Relaxed structures: TiMo5IrAg

In TiMo5IrAg, every Ir atom was replaced by Al, Cu or Ru. Each began in the structure of TiMo5IrAg, and the atoms and the lattice relaxed within its symmetry.

TiMo5AlAg (Pmm2), relaxed in r2SCAN:
{"group": "Pmm2", "cell": {"a": 4.985, "b": 5.016, "c": 4.989}, "sites": [["Ag", "1a", 0, 0, 0.9914], ["Al", "1d", 0.5, 0.5, 0.5042], ["Mo", "1c", 0.5, 0, 0.2639], ["Mo", "2f", 0.2572, 0.5, 0.0048], ["Mo", "2g", 0, 0.259, 0.4904], ["Ti", "1c", 0.5, 0, 0.7503]]}

TiMo5CuAg (Pmm2), relaxed in r2SCAN:
{"group": "Pmm2", "cell": {"a": 4.956, "b": 4.971, "c": 4.975}, "sites": [["Ag", "1a", 0, 0, 0.0146], ["Cu", "1d", 0.5, 0.5, 0.4879], ["Mo", "1b", 0, 0.5, 0.7449], ["Mo", "2e", 0.2568, 0, 0.5135], ["Mo", "2h", 0.5, 0.2615, 0.9858], ["Ti", "1b", 0, 0.5, 0.2539]]}

TiMo5RuAg (Pmm2), relaxed in r2SCAN:
{"group": "Pmm2", "cell": {"a": 4.998, "b": 5.006, "c": 4.977}, "sites": [["Ag", "1a", 0, 0, 0.0118], ["Mo", "1b", 0, 0.5, 0.7412], ["Mo", "2e", 0.2577, 0, 0.5097], ["Mo", "2h", 0.5, 0.2592, 0.9955], ["Ru", "1d", 0.5, 0.5, 0.4837], ["Ti", "1b", 0, 0.5, 0.2529]]}
